Relaxed structures: RhPt2Cu8

Films of RhPt2Cu8 were cut with (001) or (100) faces. Each has the bulk's composition, and bare surfaces. Indices refer to the conventional cell of the ordered crystal (C2/m). The in-plane lattice was held at the bulk's, and all atoms relaxed.

The (001) surface of RhPt2Cu8 (C2/m), 11.1 Å film, relaxed in r2SCAN:
22
Lattice="3.7459 0 0 -1.873 6.5843 0 0 0 23.6152" pbc="T T F"
Cu 1.873 4.545 6.69
Pt 1.873 2.025 7.072
Cu 0 6.066 7.541
Cu 0 3.552 8.006
Cu 0 0.994 8.425
Rh 1.873 5.117 9.075
Cu 1.873 2.608 9.515
Cu 1.873 0.052 10.022
Cu 0 4.141 10.561
Pt 0 1.603 10.975
Cu 1.873 5.592 11.602
Cu 1.873 3.138 12.013
Pt 1.873 0.542 12.64
Cu 0 4.589 13.055
Cu 0 2.093 13.593
Cu 1.873 6.121 14.1
Rh 1.873 3.613 14.541
Cu 1.873 1.151 15.191
Cu 0 5.178 15.609
Cu 0 2.664 16.075
Pt 0 0.121 16.543
Cu 1.873 4.185 16.925

The (001) surface of RhPt2Cu8 (C2/m), 11.1 Å film, relaxed in PBEsol:
22
Lattice="3.727 0 0 -1.8635 6.5542 0 0 0 23.6152" pbc="T T F"
Cu 1.864 4.539 6.702
Pt 1.864 2.03 7.09
Cu 0 6.054 7.551
Cu 0 3.548 8.024
Cu 0 1.002 8.44
Rh 1.864 5.102 9.081
Cu 1.864 2.603 9.527
Cu 1.864 0.058 10.024
Cu 0 4.124 10.564
Pt 0 1.594 10.984
Cu 1.864 5.568 11.599
Cu 1.864 3.122 12.016
Pt 1.864 0.542 12.632
Cu 0 4.566 13.051
Cu 0 2.077 13.591
Cu 1.864 6.087 14.088
Rh 1.864 3.588 14.534
Cu 1.864 1.134 15.175
Cu 0 5.142 15.592
Cu 0 2.636 16.064
Pt 0 0.105 16.525
Cu 1.864 4.151 16.913

The (100) surface of RhPt2Cu8 (C2/m), 12.7 Å film, relaxed in r2SCAN:
22
Lattice="5.7631 0 0 0 3.7459 0 0 0 25.0324" pbc="T T F"
Pt 1.218 0 6.629
Cu 5.326 1.873 7.132
Cu 3.577 0 7.596
Cu 1.836 1.873 8.205
Cu 0.056 0 8.831
Rh 4.087 1.873 9.331
Cu 2.374 0 9.863
Cu 0.666 1.873 10.454
Cu 4.636 0 11.059
Cu 2.948 1.873 11.619
Pt 1.271 0 12.198
Pt 5.188 1.873 12.834
Cu 3.511 0 13.414
Cu 1.823 1.873 13.974
Cu 0.029 0 14.578
Cu 4.085 1.873 15.169
Rh 2.371 0 15.702
Cu 0.64 1.873 16.202
Cu 4.623 0 16.828
Cu 2.882 1.873 17.437
Cu 1.133 0 17.9
Pt 5.241 1.873 18.404

The (100) surface of RhPt2Cu8 (C2/m), 12.7 Å film, relaxed in PBEsol:
22
Lattice="5.7387 0 0 0 3.727 0 0 0 25.0324" pbc="T T F"
Pt 1.206 0 6.652
Cu 5.295 1.864 7.152
Cu 3.558 0 7.615
Cu 1.828 1.864 8.221
Cu 0.053 0 8.848
Rh 4.067 1.864 9.345
Cu 2.36 0 9.876
Cu 0.661 1.864 10.464
Cu 4.613 0 11.067
Cu 2.934 1.864 11.624
Pt 1.26 0 12.202
Pt 5.171 1.864 12.83
Cu 3.498 0 13.408
Cu 1.819 1.864 13.966
Cu 0.031 0 14.569
Cu 4.071 1.864 15.157
Rh 2.364 0 15.687
Cu 0.64 1.864 16.185
Cu 4.604 0 16.812
Cu 2.873 1.864 17.418
Cu 1.136 0 17.88
Pt 5.225 1.864 18.38
